Hf2TiNiSi4 (Pm)

This crystal was derived from Hf2TiPdSi4 (Pm; itself made from TiSi by substitution) by replacing Pd by Ni.

Method
Structure relaxed by PBEsol in the program VASP. Relaxed separately: the machine-learned potential PET-OMat-S.

Computing times, on virtual CPUs of a shared server
Method | k-points | One run
PBEsol (VASP) | 7×10×5 | 4.7 min on 2 CPUs
SCAN (VASP) | 7×10×5 | 6.9 min on 6 CPUs
PET-OMat-S | n/a | under 1 s on 1 CPU
One run is the wall time to compute the 8-atom cell from scratch, at fixed geometry with those k-points, plus any analysis of its bands, orbitals and charges, which differs between methods.

The density of states is a broadened average over interpolated bands, and can be 20% or more from the value at the Fermi level itself. The properties listed below are for a state with no moment on Ni.

Structure
data_Hf2TiNiSi4
_symmetry_space_group_name_H-M 'Pm'
_symmetry_Int_Tables_number 6
_cell_length_a 4.984
_cell_length_b 3.758
_cell_length_c 6.666
_cell_angle_alpha 90
_cell_angle_beta 100.17
_cell_angle_gamma 90
loop_
_atom_site_label
_atom_site_fract_x
_atom_site_fract_y
_atom_site_fract_z
Si1 0.7883 0.5 0.4937
Si2 0.0662 0 0.431
Si3 0.4172 0 0.9684
Si4 0.7212 0.5 0.0322
Ti1 0.8908 0 0.7935
Ni1 0.5406 0 0.4189
Hf1 0.3446 0.5 0.6776
Hf2 0.2311 0.5 0.1846

Stability
At 0 K, PET-OMat-S finds it unstable against strain.

Properties
Method | Formation energy (eV/atom) | Volume per atom (Å³) | Density of states at E_F (states/eV per atom)
PBEsol | −0.602 | 15.36 | 0.49
PET-OMat-S | −0.518 | 15.98 | n/a

It has no band gap in PBEsol.